Relaxed structures from a DFT study of Be on Ti's site in TiO2 (I41/amd)

They can include metastable forms and reference structures, such as a clean host or a free molecule. Learned potentials proposed many of the starting structures, and made any amorphous part.

A periodic cell (BeO48Ti23), relaxed in HSE06:
72
Lattice="0 0 9.58 -7.5551 7.5551 0 -9.4438 -1.8888 4.79" pbc="T T T"
Ti -3.717 2.83 1.187
Ti -7.532 6.621 1.189
O -5.641 2.854 1.627
O -9.437 6.579 1.599
O -7.555 2.777 3.199
O -3.752 2.848 3.159
O -11.31 6.591 3.168
O -7.518 6.628 3.162
Ti -5.706 2.831 3.549
Ti -5.643 -0.961 3.586
Ti -9.414 6.578 3.581
Ti -9.463 2.779 3.714
O -5.563 0.94 3.955
O -1.858 0.959 3.978
O -13.185 4.714 4.014
O -9.385 4.748 3.954
O -5.65 4.695 4.016
O -9.487 0.896 4.145
O -9.551 -1.031 5.539
O -9.541 2.967 5.532
O -9.382 6.642 5.531
O -5.72 -0.912 5.56
O -13.158 2.819 5.565
O -5.72 2.782 5.57
Be -9.802 0.57 5.739
Ti -5.359 0.945 5.897
Ti -1.727 0.935 5.91
Ti -13.196 4.715 5.986
Ti -9.419 4.695 5.965
Ti -5.642 4.684 6
O -3.663 0.958 6.337
O -11.265 0.866 6.418
O -15.084 4.708 6.396
O -7.526 4.71 6.414
O -11.332 4.821 6.404
O -8.627 0.92 6.937
O -5.716 0.928 7.759
O -1.873 0.911 7.946
O -13.208 4.677 7.953
O -9.423 4.702 7.973
O -5.63 4.703 7.962
O -9.349 0.954 8.184
Ti -11.385 0.947 8.324
Ti -3.682 0.919 8.4
Ti -15.085 4.698 8.373
Ti -11.306 4.701 8.362
Ti -7.541 4.721 8.375
Ti -7.452 0.942 8.528
O -7.46 -0.979 8.836
O -11.326 2.838 8.775
O -7.462 2.825 8.835
O -3.763 2.811 8.789
O -11.345 6.616 8.783
O -7.486 6.579 8.776
O -11.26 0.948 10.324
O -3.763 0.933 10.328
O -11.313 4.715 10.344
O -7.496 0.924 10.402
O -15.095 4.684 10.373
O -7.569 4.709 10.367
Ti -7.491 -1.009 10.786
Ti -11.272 2.807 10.764
Ti -7.575 2.874 10.8
Ti -11.286 6.569 10.78
O -5.639 -0.977 11.201
O -9.385 -0.932 11.195
O -13.196 2.785 11.186
O -9.423 2.813 11.181
O -11.312 2.815 12.745
O -7.526 -0.945 12.773
Ti -9.403 -0.941 13.212
Ti -13.195 2.821 13.155

A periodic cell (BeO48Ti23, charge -1, net moment 1 μB), relaxed in HSE06:
72
Lattice="0 0 9.58 -7.5551 7.5551 0 -9.4438 -1.8888 4.79" pbc="T T T"
Ti -3.632 2.832 1.215
Ti -7.557 6.779 1.199
O -5.673 2.843 1.621
O -9.449 6.636 1.619
O -3.737 2.835 3.141
O -7.554 2.813 3.181
O -11.323 6.575 3.178
O -7.558 6.604 3.199
Ti -5.65 2.825 3.532
Ti -5.671 -0.943 3.579
Ti -9.447 2.755 3.619
Ti -9.431 6.584 3.643
O -9.504 0.946 3.962
O -5.587 0.947 3.974
O -1.874 0.944 4.001
O -13.221 4.729 4.019
O -5.647 4.704 4.021
O -9.44 4.687 4.052
O -9.433 -0.873 5.616
O -5.729 -0.926 5.572
O -13.213 2.837 5.567
O -9.423 2.764 5.623
O -5.74 2.815 5.578
O -9.448 6.621 5.569
Be -9.527 0.945 5.98
Ti -1.852 0.908 5.975
Ti -5.595 0.952 5.962
Ti -9.433 4.56 5.98
Ti -13.22 4.708 5.994
Ti -5.691 4.697 6.002
O -7.661 0.951 6.192
O -11.275 0.945 6.362
O -3.778 0.955 6.39
O -15.11 4.734 6.419
O -11.335 4.729 6.409
O -7.56 4.73 6.418
O -5.725 0.94 7.89
O -9.402 0.936 7.956
O -1.919 0.926 7.964
O -13.222 4.703 7.967
O -9.443 4.723 7.989
O -5.677 4.743 7.973
Ti -11.236 0.942 8.345
Ti -3.802 0.953 8.388
Ti -15.112 4.708 8.386
Ti -11.327 4.717 8.39
Ti -7.571 4.761 8.431
Ti -7.628 0.96 8.466
O -7.539 -0.961 8.803
O -11.309 2.832 8.795
O -7.541 2.849 8.799
O -3.785 2.829 8.786
O -11.357 6.618 8.801
O -7.558 6.65 8.846
O -11.313 0.942 10.342
O -7.583 0.937 10.342
O -3.783 0.943 10.354
O -15.122 4.713 10.37
O -11.339 4.721 10.357
O -7.57 4.728 10.372
Ti -7.554 -0.972 10.789
Ti -11.319 2.805 10.777
Ti -7.535 2.906 10.789
Ti -11.305 6.605 10.787
O -9.444 -0.943 11.208
O -5.674 -0.94 11.201
O -13.232 2.806 11.196
O -9.45 2.835 11.212
O -7.557 -0.928 12.759
O -11.347 2.843 12.754
Ti -9.466 -0.852 13.209
Ti -13.227 2.828 13.165

A periodic cell (BeO48Ti23, charge -2), relaxed in HSE06:
72
Lattice="0 0 9.58 -7.5551 7.5551 0 -9.4438 -1.8888 4.79" pbc="T T T"
Ti -3.729 2.825 1.227
Ti -7.556 6.647 1.182
O -5.702 2.829 1.65
O -9.44 6.628 1.597
O -3.812 2.842 3.221
O -7.584 2.858 3.193
O -11.337 6.629 3.161
O -7.546 6.656 3.179
Ti -5.667 -0.945 3.589
Ti -5.68 2.829 3.584
Ti -9.44 6.617 3.597
Ti -9.454 2.782 3.691
O -9.435 0.943 3.76
O -5.686 0.94 4.017
O -1.921 0.977 4.005
O -13.21 4.719 4.01
O -5.682 4.719 4.025
O -9.446 4.79 3.975
O -9.44 2.917 5.523
O -5.645 -0.954 5.567
O -9.392 -0.922 5.593
O -13.243 2.838 5.569
O -5.709 2.824 5.594
O -9.454 6.652 5.551
Ti -9.434 4.672 5.947
Ti -5.718 0.932 6.006
Ti -1.902 0.944 5.977
Ti -13.209 4.708 5.989
Ti -5.665 4.703 6.002
Be -9.039 0.36 6.431
O -7.53 0.839 6.425
O -11.424 0.932 6.438
O -3.777 0.956 6.418
O -15.103 4.727 6.417
O -11.334 4.737 6.406
O -7.556 4.76 6.417
O -9.395 0.777 7.928
O -1.89 0.93 7.973
O -5.664 0.962 7.978
O -13.215 4.686 7.967
O -9.443 4.727 7.975
O -5.672 4.709 7.977
Ti -11.305 0.943 8.294
Ti -7.546 0.977 8.429
Ti -3.763 0.952 8.373
Ti -15.103 4.724 8.392
Ti -11.314 4.713 8.384
Ti -7.569 4.769 8.396
O -7.492 -0.964 8.826
O -11.282 2.819 8.781
O -7.574 2.831 8.809
O -3.766 2.834 8.798
O -11.334 6.612 8.79
O -7.56 6.602 8.831
O -11.355 4.723 10.343
O -7.573 0.941 10.377
O -3.81 0.936 10.358
O -11.321 0.957 10.375
O -15.109 4.71 10.372
O -7.545 4.721 10.372
Ti -7.581 -0.964 10.789
Ti -11.287 2.795 10.779
Ti -7.573 2.859 10.805
Ti -11.34 6.607 10.769
O -9.441 -0.965 11.186
O -5.667 -0.947 11.2
O -13.232 2.824 11.203
O -9.455 2.877 11.163
O -7.547 -0.974 12.761
O -11.337 2.845 12.756
Ti -9.446 -0.817 13.198
Ti -13.215 2.821 13.166

A periodic cell (BeO48Ti23, charge -1, net moment 1 μB), relaxed in HSE06:
72
Lattice="0 0 9.58 -7.5551 7.5551 0 -9.4438 -1.8888 4.79" pbc="T T T"
Ti -3.647 2.809 1.214
Ti -7.555 6.524 1.226
O -5.666 2.822 1.63
O -9.417 6.683 1.604
O -7.553 2.826 3.185
O -3.759 2.832 3.17
O -11.32 6.583 3.162
O -7.55 6.566 3.211
Ti -5.652 -0.95 3.588
Ti -5.659 2.822 3.558
Ti -9.439 6.586 3.645
O -9.441 0.9 3.746
Ti -9.441 2.723 3.674
O -5.672 0.935 4.002
O -1.898 0.944 4.015
O -13.202 4.714 4.014
O -9.441 4.715 4.022
O -5.643 4.71 4.013
O -5.662 -0.953 5.563
O -13.221 2.828 5.576
O -9.429 2.792 5.567
O -5.712 2.822 5.576
O -9.468 6.61 5.564
O -9.434 -0.746 5.753
Ti -5.803 0.928 5.992
Ti -1.958 0.919 5.965
Ti -9.435 4.591 5.956
Ti -13.202 4.708 5.986
Ti -5.65 4.682 5.991
Be -9.351 0.835 6.359
O -11.293 0.889 6.409
O -7.618 0.885 6.398
O -3.799 0.955 6.398
O -11.329 4.701 6.406
O -7.554 4.736 6.424
O -15.123 4.789 6.404
O -5.695 0.96 7.944
O -1.905 0.907 7.954
O -9.43 0.951 8.003
O -13.222 4.698 7.956
O -9.438 4.722 7.979
O -5.672 4.734 7.974
Ti -3.793 0.948 8.347
Ti -11.3 0.945 8.364
Ti -7.587 0.965 8.391
Ti -15.104 4.72 8.395
Ti -11.321 4.715 8.388
Ti -7.56 4.751 8.383
O -7.533 -0.952 8.811
O -11.327 2.836 8.802
O -3.756 2.828 8.793
O -7.542 2.856 8.816
O -11.353 6.613 8.787
O -7.555 6.659 8.897
O -3.784 0.939 10.347
O -11.318 0.945 10.367
O -7.568 0.935 10.366
O -15.095 4.708 10.357
O -11.317 4.732 10.355
O -7.545 4.722 10.395
Ti -7.528 -0.971 10.767
Ti -11.278 2.813 10.79
Ti -7.54 2.799 10.807
Ti -11.31 6.62 10.765
O -9.438 -0.973 11.168
O -5.65 -0.934 11.189
O -13.224 2.819 11.203
O -9.436 2.855 11.177
O -7.538 -0.989 12.744
O -11.332 2.828 12.758
Ti -9.45 -0.864 13.055
Ti -13.21 2.819 13.17

A periodic cell (BeO48Ti23, charge +4, net moment 2 μB), relaxed in DD-RSH-CAM:
72
Lattice="0 0 9.58 -7.5551 7.5551 0 -9.4438 -1.8888 4.79" pbc="T T T"
Ti -4.058 2.87 1.144
Ti -7.5 6.559 1.219
O -5.758 2.816 1.584
O -9.411 6.64 1.663
O -3.844 2.825 3.122
O -7.603 2.865 3.142
O -11.297 6.633 3.199
O -7.547 6.617 3.175
Ti -9.512 3.074 3.393
Ti -5.635 -0.955 3.609
Ti -9.423 6.736 3.564
O -9.409 1.009 3.684
Ti -5.792 2.837 3.673
O -1.854 1.023 4.028
O -13.226 4.723 4.046
O -5.679 4.71 4.038
O -5.697 0.941 4.071
O -9.457 4.704 4.198
O -9.236 1.554 4.833
O -9.283 -0.984 5.444
O -5.608 -0.947 5.588
O -13.234 2.829 5.592
O -5.724 2.819 5.572
O -9.44 6.747 5.61
Be -8.85 0.369 6.039
Ti -5.587 0.907 5.999
Ti -1.841 1.069 6.047
Ti -13.21 4.726 6.012
Ti -5.726 4.737 5.999
Ti -9.465 5.057 6.101
O -15.094 4.699 6.443
O -11.303 4.691 6.43
O -7.618 4.66 6.41
O -3.741 0.983 6.46
O -11.086 1.408 6.525
O -7.502 0.799 6.63
O -10.095 0.867 7.15
O -1.808 1.008 7.986
O -5.705 4.681 7.961
O -13.209 4.756 7.975
O -9.462 4.77 7.997
O -5.525 0.966 8.062
Ti -3.617 0.974 8.438
Ti -7.574 4.604 8.381
Ti -15.093 4.715 8.409
Ti -11.353 4.784 8.413
Ti -7.22 0.894 8.466
Ti -11.602 1.01 8.532
O -7.55 -0.939 8.838
O -7.652 2.758 8.792
O -11.341 2.868 8.846
O -3.792 2.866 8.828
O -7.567 6.513 8.773
O -11.272 6.663 8.852
O -7.536 4.694 10.335
O -7.567 0.942 10.404
O -11.421 1.011 10.389
O -3.663 1.018 10.408
O -15.132 4.717 10.369
O -11.398 4.782 10.373
Ti -7.635 2.809 10.744
Ti -7.532 -0.955 10.8
Ti -11.464 2.964 10.781
Ti -11.328 6.678 10.807
O -9.42 -0.924 11.196
O -5.636 -0.883 11.23
O -13.273 2.877 11.222
O -9.498 2.999 11.151
O -7.527 -0.99 12.755
O -11.356 2.873 12.754
Ti -9.361 -1.207 13.151
Ti -13.28 2.866 13.19

A periodic cell (BeO48Ti23, charge +3, net moment 1 μB), relaxed in DD-RSH-CAM:
72
Lattice="0 0 9.58 -7.5551 7.5551 0 -9.4438 -1.8888 4.79" pbc="T T T"
Ti -3.898 2.864 1.188
Ti -7.505 6.573 1.219
O -5.684 2.825 1.601
O -9.412 6.635 1.667
O -7.579 2.86 3.136
O -3.853 2.797 3.172
O -11.301 6.623 3.2
O -7.548 6.619 3.178
Ti -9.5 3.065 3.374
Ti -5.641 -0.957 3.606
Ti -9.429 6.737 3.577
O -9.406 1.016 3.691
Ti -5.752 2.834 3.652
O -1.892 0.998 4.05
O -13.222 4.725 4.039
O -5.673 4.713 4.039
O -5.709 0.938 4.071
O -9.449 4.694 4.201
O -9.292 1.563 4.846
O -9.296 -0.992 5.431
O -5.621 -0.943 5.586
O -13.247 2.845 5.583
O -5.73 2.817 5.578
O -9.432 6.734 5.626
Ti -5.621 0.912 5.995
Ti -1.853 1.096 6.026
Ti -13.212 4.726 6.01
Ti -5.71 4.726 5.997
Be -8.987 0.385 6.108
Ti -9.463 5.045 6.097
O -15.099 4.712 6.443
O -11.311 4.723 6.431
O -7.608 4.664 6.415
O -3.752 1 6.455
O -11.276 1.456 6.536
O -7.55 0.793 6.626
O -10.155 0.81 7.153
O -5.547 0.969 8.048
O -1.818 1 7.981
O -5.693 4.68 7.959
O -13.215 4.759 7.974
O -9.459 4.755 7.997
Ti -7.248 0.902 8.448
Ti -11.541 1.021 8.435
Ti -3.627 0.976 8.429
Ti -7.57 4.602 8.381
Ti -15.097 4.717 8.411
Ti -11.354 4.774 8.411
O -7.563 -0.935 8.839
O -7.626 2.765 8.797
O -3.754 2.863 8.838
O -7.57 6.513 8.767
O -11.283 6.662 8.846
O -11.365 2.89 8.854
O -7.513 4.701 10.335
O -7.549 0.949 10.406
O -11.333 1.017 10.374
O -3.66 1.004 10.404
O -15.121 4.717 10.369
O -11.385 4.784 10.377
Ti -7.541 -0.946 10.798
Ti -7.546 2.819 10.766
Ti -11.439 2.938 10.765
Ti -11.326 6.663 10.804
O -9.47 3.008 11.144
O -9.42 -0.922 11.193
O -5.637 -0.885 11.23
O -13.258 2.855 11.218
O -11.344 2.877 12.75
O -7.531 -0.996 12.752
Ti -9.373 -1.202 13.149
Ti -13.269 2.854 13.193

A periodic cell (BeO48Ti23, charge +2), relaxed in DD-RSH-CAM:
72
Lattice="0 0 9.58 -7.5551 7.5551 0 -9.4438 -1.8888 4.79" pbc="T T T"
Ti -3.898 2.784 1.117
Ti -7.555 6.295 1.289
O -5.681 2.781 1.621
O -9.413 6.657 1.607
O -3.656 2.846 3.015
O -11.322 6.606 3.146
O -7.552 2.734 3.199
O -7.555 6.517 3.191
Ti -5.655 -0.955 3.593
Ti -5.611 2.815 3.585
Ti -9.453 6.672 3.58
Ti -9.453 2.946 3.689
O -5.609 0.941 4.002
O -1.834 0.946 3.965
O -13.206 4.719 4.01
O -9.458 4.702 3.991
O -5.624 4.691 3.997
O -9.841 0.694 4.278
O -5.704 -0.952 5.543
O -13.242 2.815 5.541
O -5.638 2.833 5.535
O -9.475 6.6 5.517
O -10.024 0.404 5.63
O -9.338 2.865 5.587
Ti -1.989 0.927 5.939
Ti -5.707 0.938 5.961
Ti -13.223 4.711 5.972
Ti -9.438 4.735 6.036
Ti -5.627 4.693 5.982
O -11.245 0.821 6.198
O -7.523 1.038 6.438
O -3.8 0.954 6.36
Be -9.005 1.552 6.419
O -15.136 4.733 6.408
O -11.327 4.703 6.414
O -7.526 4.736 6.445
O -1.928 0.835 7.875
O -5.653 0.862 7.946
O -9.412 1.141 7.93
O -13.223 4.711 7.935
O -9.415 4.718 7.958
O -5.658 4.738 7.963
Ti -7.515 0.875 8.365
Ti -3.793 0.897 8.362
Ti -11.219 0.977 8.378
Ti -7.507 4.583 8.353
Ti -15.088 4.688 8.373
Ti -11.338 4.704 8.373
O -7.579 -0.971 8.795
O -11.339 2.839 8.815
O -7.487 2.808 8.814
O -3.788 2.798 8.763
O -11.323 6.567 8.804
O -7.545 6.747 9.019
O -11.305 0.924 10.291
O -3.82 0.904 10.307
O -15.08 4.693 10.336
O -7.57 0.89 10.351
O -7.576 4.607 10.394
O -11.297 4.699 10.365
Ti -7.49 -1.012 10.768
Ti -7.619 2.672 10.843
Ti -11.33 2.832 10.784
Ti -11.312 6.585 10.762
O -9.452 -1.033 11.173
O -5.662 -0.988 11.194
O -13.2 2.809 11.211
O -9.446 2.753 11.255
O -7.575 -0.899 12.732
O -11.318 2.815 12.772
Ti -9.484 -1.066 12.977
Ti -13.187 2.822 13.184

A periodic cell (BeO48Ti23, charge +1, net moment 1 μB), relaxed in DD-RSH-CAM:
72
Lattice="0 0 9.58 -7.5551 7.5551 0 -9.4438 -1.8888 4.79" pbc="T T T"
Ti -3.784 2.815 1.227
Ti -7.563 6.29 1.296
O -9.408 6.672 1.612
O -5.726 2.771 1.676
O -7.607 2.764 3.213
O -3.83 2.818 3.225
O -7.567 6.537 3.204
O -11.324 6.624 3.156
Ti -5.646 -0.958 3.608
Ti -5.654 2.809 3.613
Ti -9.463 3.008 3.634
Ti -9.46 6.703 3.611
O -9.454 0.782 3.883
O -5.692 0.916 4.039
O -1.858 0.976 3.988
O -13.196 4.717 4.025
O -5.691 4.703 4.031
O -9.473 4.755 4
O -9.426 0.24 5.05
O -9.382 2.833 5.534
O -9.494 6.609 5.536
O -5.691 -0.961 5.567
O -13.302 2.833 5.567
O -5.651 2.83 5.586
Ti -5.694 0.935 5.998
Ti -1.981 0.992 5.958
Ti -13.229 4.705 5.985
Ti -9.461 4.728 6.021
Ti -5.63 4.678 5.995
Be -9.049 1.476 6.323
O -3.783 0.956 6.409
O -7.495 1.063 6.447
O -11.337 4.693 6.417
O -15.157 4.75 6.417
O -11.484 0.972 6.451
O -7.552 4.733 6.454
O -9.411 1.072 7.843
O -1.878 0.917 7.923
O -13.234 4.699 7.947
O -5.654 0.881 7.979
O -9.436 4.7 7.958
O -5.678 4.721 7.978
Ti -11.309 0.987 8.259
Ti -7.579 0.899 8.357
Ti -3.81 0.94 8.402
Ti -7.532 4.596 8.363
Ti -15.103 4.687 8.391
Ti -11.348 4.703 8.396
O -7.574 -0.97 8.789
O -11.347 2.826 8.819
O -7.521 2.804 8.831
O -3.785 2.817 8.811
O -11.312 6.586 8.808
O -7.555 6.636 8.981
O -3.799 0.918 10.341
O -15.055 4.691 10.342
O -11.307 0.933 10.373
O -7.605 0.881 10.36
O -7.581 4.601 10.421
O -11.312 4.709 10.353
Ti -7.459 -1.012 10.744
Ti -11.323 2.789 10.787
Ti -11.299 6.596 10.758
Ti -7.57 2.671 10.859
O -9.439 -1.113 11.123
O -5.645 -0.962 11.192
O -13.215 2.814 11.232
O -9.465 2.801 11.236
O -7.554 -0.994 12.709
O -11.331 2.796 12.786
Ti -9.452 -1.173 12.913
Ti -13.209 2.807 13.199

A periodic cell (BeO48Ti23), relaxed in DD-RSH-CAM:
72
Lattice="0 0 9.58 -7.5551 7.5551 0 -9.4438 -1.8888 4.79" pbc="T T T"
Ti -3.722 2.831 1.19
Ti -7.534 6.606 1.186
O -5.644 2.845 1.639
O -9.435 6.579 1.602
O -11.313 6.602 3.15
O -7.518 6.628 3.147
O -7.557 2.783 3.191
O -3.757 2.852 3.155
Ti -5.642 -0.962 3.582
Ti -5.708 2.835 3.555
Ti -9.414 6.58 3.573
Ti -9.462 2.78 3.712
O -5.584 0.942 3.969
O -1.862 0.965 3.989
O -13.19 4.714 4.023
O -5.659 4.702 4.021
O -9.398 4.761 3.955
O -9.496 0.894 4.164
O -9.551 -1.045 5.524
O -5.689 -0.917 5.545
O -9.507 2.982 5.515
O -9.38 6.648 5.518
O -13.164 2.818 5.558
O -5.691 2.789 5.558
Be -9.818 0.548 5.749
Ti -5.351 0.946 5.898
Ti -1.728 0.939 5.912
Ti -13.192 4.715 5.986
Ti -9.413 4.71 5.96
Ti -5.637 4.69 5.997
O -11.277 0.861 6.433
O -3.656 0.954 6.354
O -15.08 4.718 6.404
O -7.519 4.712 6.42
O -11.325 4.801 6.413
O -8.658 0.905 6.958
O -5.737 0.929 7.74
O -1.865 0.912 7.945
O -13.207 4.686 7.945
O -9.421 4.711 7.957
O -5.628 4.694 7.951
O -9.36 0.947 8.199
Ti -11.393 0.949 8.335
Ti -3.672 0.919 8.397
Ti -15.085 4.702 8.371
Ti -11.303 4.701 8.359
Ti -7.538 4.719 8.369
Ti -7.467 0.941 8.523
O -7.466 -0.978 8.846
O -11.325 2.839 8.789
O -7.474 2.822 8.841
O -3.758 2.81 8.799
O -11.339 6.618 8.787
O -7.485 6.571 8.782
O -3.763 0.932 10.313
O -11.27 0.951 10.326
O -11.308 4.715 10.333
O -7.491 0.921 10.392
O -15.089 4.686 10.362
O -7.558 4.702 10.355
Ti -7.492 -1.006 10.786
Ti -11.269 2.808 10.769
Ti -7.575 2.867 10.795
Ti -11.285 6.566 10.775
O -5.638 -0.981 11.206
O -9.385 -0.937 11.204
O -13.192 2.802 11.203
O -9.422 2.813 11.19
O -11.31 2.813 12.742
O -7.526 -0.944 12.764
Ti -9.4 -0.94 13.214
Ti -13.193 2.822 13.158

A periodic cell (BeO48Ti23, charge -1, net moment 1 μB), relaxed in DD-RSH-CAM:
72
Lattice="0 0 9.58 -7.5551 7.5551 0 -9.4438 -1.8888 4.79" pbc="T T T"
Ti -3.67 2.834 1.215
Ti -7.56 6.73 1.198
O -5.677 2.84 1.635
O -9.449 6.625 1.624
O -3.748 2.843 3.142
O -7.557 2.804 3.177
O -11.328 6.584 3.165
O -7.556 6.604 3.182
Ti -5.65 2.829 3.548
Ti -5.673 -0.944 3.583
Ti -9.445 2.76 3.649
Ti -9.436 6.593 3.628
O -9.505 0.946 4.039
O -5.595 0.946 3.987
O -1.864 0.952 4.007
O -13.224 4.728 4.025
O -5.657 4.711 4.028
O -9.438 4.705 4.05
O -9.442 6.635 5.55
O -9.434 -0.919 5.599
O -5.71 -0.93 5.561
O -13.216 2.84 5.556
O -9.433 2.813 5.602
O -5.714 2.816 5.566
Ti -1.837 0.929 5.974
Be -9.556 0.957 5.97
Ti -5.567 0.951 5.957
Ti -9.434 4.607 5.981
Ti -13.22 4.713 5.992
Ti -5.682 4.704 6.001
O -7.641 0.947 6.204
O -11.304 0.948 6.381
O -3.769 0.958 6.398
O -15.108 4.733 6.428
O -11.337 4.733 6.418
O -7.555 4.719 6.427
O -9.396 0.945 7.913
O -5.722 0.942 7.881
O -1.911 0.939 7.959
O -13.221 4.703 7.958
O -9.442 4.722 7.975
O -5.672 4.731 7.961
Ti -11.241 0.944 8.32
Ti -3.792 0.948 8.393
Ti -15.114 4.713 8.385
Ti -11.325 4.715 8.385
Ti -7.567 4.749 8.419
Ti -7.632 0.954 8.451
O -7.551 -0.961 8.816
O -11.304 2.833 8.803
O -7.549 2.836 8.811
O -3.786 2.829 8.802
O -11.353 6.616 8.81
O -7.556 6.627 8.843
O -11.304 0.947 10.333
O -7.586 0.934 10.332
O -3.789 0.942 10.341
O -11.338 4.72 10.345
O -15.119 4.711 10.362
O -7.567 4.713 10.358
Ti -7.565 -0.967 10.791
Ti -11.31 2.801 10.778
Ti -7.554 2.888 10.794
Ti -11.315 6.599 10.784
O -9.443 -0.936 11.218
O -5.674 -0.945 11.212
O -13.227 2.809 11.207
O -9.449 2.827 11.221
O -11.342 2.834 12.748
O -7.56 -0.918 12.754
Ti -9.462 -0.858 13.245
Ti -13.22 2.828 13.166

A periodic cell (BeO48Ti23, charge -2), relaxed in DD-RSH-CAM:
72
Lattice="0 0 9.58 -7.5551 7.5551 0 -9.4438 -1.8888 4.79" pbc="T T T"
Ti -3.765 2.829 1.231
Ti -7.55 6.634 1.182
O -9.441 6.628 1.607
O -5.709 2.829 1.66
O -11.341 6.636 3.146
O -3.834 2.846 3.226
O -7.585 2.862 3.18
O -7.543 6.663 3.168
Ti -5.665 -0.947 3.59
Ti -5.679 2.829 3.599
Ti -9.44 6.619 3.588
Ti -9.452 2.777 3.676
O -9.436 0.947 3.757
O -5.695 0.937 4.032
O -1.922 0.982 4.016
O -13.213 4.719 4.019
O -5.687 4.724 4.042
O -9.452 4.81 3.973
O -9.436 2.962 5.491
O -9.452 6.661 5.541
O -5.635 -0.958 5.555
O -9.367 -0.931 5.587
O -13.249 2.841 5.558
O -5.709 2.822 5.588
Ti -9.437 4.699 5.945
Ti -5.691 0.925 6.006
Ti -1.893 0.954 5.98
Ti -13.209 4.707 5.989
Ti -5.669 4.706 6.005
Be -8.976 0.294 6.448
O -3.78 0.951 6.427
O -15.099 4.724 6.428
O -11.337 4.737 6.416
O -7.553 4.766 6.427
O -7.504 0.8 6.453
O -11.471 0.934 6.463
O -9.388 0.759 7.903
O -1.894 0.942 7.965
O -5.654 0.971 7.979
O -13.215 4.688 7.957
O -9.445 4.728 7.963
O -5.674 4.711 7.966
Ti -11.3 0.936 8.284
Ti -7.544 0.974 8.427
Ti -3.767 0.956 8.385
Ti -15.103 4.723 8.392
Ti -11.309 4.711 8.382
Ti -7.574 4.769 8.392
O -7.491 -0.965 8.839
O -11.281 2.821 8.789
O -7.581 2.828 8.817
O -3.768 2.838 8.812
O -11.331 6.611 8.804
O -7.565 6.597 8.84
O -3.82 0.934 10.349
O -11.355 4.721 10.331
O -7.57 0.939 10.37
O -11.322 0.956 10.369
O -15.107 4.711 10.364
O -7.545 4.721 10.363
Ti -7.576 -0.965 10.79
Ti -11.293 2.795 10.774
Ti -7.583 2.854 10.804
Ti -11.342 6.606 10.768
O -9.44 -0.957 11.198
O -5.669 -0.956 11.208
O -13.232 2.824 11.21
O -9.456 2.871 11.165
O -11.344 2.846 12.742
O -7.544 -0.968 12.751
Ti -9.448 -0.807 13.194
Ti -13.216 2.821 13.165

A periodic cell (BeO48Ti23, charge -1, net moment 1 μB), relaxed in DD-RSH-CAM:
72
Lattice="0 0 9.58 -7.5551 7.5551 0 -9.4438 -1.8888 4.79" pbc="T T T"
Ti -3.66 2.812 1.22
Ti -7.555 6.505 1.222
O -5.674 2.82 1.645
O -9.418 6.661 1.615
O -7.558 2.827 3.176
O -3.771 2.831 3.167
O -11.321 6.599 3.156
O -7.548 6.57 3.197
Ti -5.652 -0.95 3.589
Ti -5.664 2.822 3.565
Ti -9.436 6.586 3.638
O -9.441 0.902 3.737
Ti -9.445 2.722 3.659
O -5.677 0.934 4.016
O -1.896 0.947 4.02
O -13.202 4.715 4.023
O -9.447 4.722 4.028
O -5.647 4.71 4.025
O -9.431 2.805 5.542
O -5.673 -0.953 5.555
O -13.216 2.828 5.565
O -5.706 2.822 5.572
O -9.462 6.616 5.552
O -9.431 -0.752 5.746
Ti -5.79 0.932 5.997
Ti -1.957 0.925 5.964
Ti -9.437 4.603 5.952
Ti -13.203 4.706 5.986
Ti -5.649 4.683 5.992
Be -9.339 0.832 6.376
O -11.313 0.905 6.435
O -7.602 0.899 6.425
O -3.794 0.947 6.41
O -11.33 4.707 6.415
O -7.551 4.733 6.435
O -15.12 4.76 6.414
O -1.905 0.911 7.941
O -5.686 0.955 7.941
O -13.221 4.707 7.947
O -9.429 0.958 7.996
O -9.437 4.72 7.969
O -5.674 4.732 7.965
Ti -11.305 0.947 8.362
Ti -3.788 0.949 8.353
Ti -7.583 0.966 8.387
Ti -15.104 4.717 8.392
Ti -11.318 4.714 8.387
Ti -7.562 4.745 8.381
O -7.535 -0.953 8.817
O -11.33 2.838 8.81
O -3.76 2.828 8.805
O -7.54 2.855 8.826
O -11.346 6.613 8.801
O -7.554 6.66 8.906
O -3.773 0.937 10.342
O -15.094 4.709 10.347
O -11.32 4.73 10.345
O -11.33 0.946 10.357
O -7.555 0.935 10.357
O -7.549 4.716 10.388
Ti -7.522 -0.972 10.764
Ti -11.281 2.812 10.786
Ti -7.545 2.792 10.806
Ti -11.308 6.616 10.768
O -9.435 -0.971 11.176
O -5.648 -0.939 11.195
O -13.225 2.821 11.214
O -9.439 2.85 11.18
O -7.533 -0.987 12.729
O -11.335 2.828 12.745
Ti -9.449 -0.859 13.043
Ti -13.21 2.818 13.171
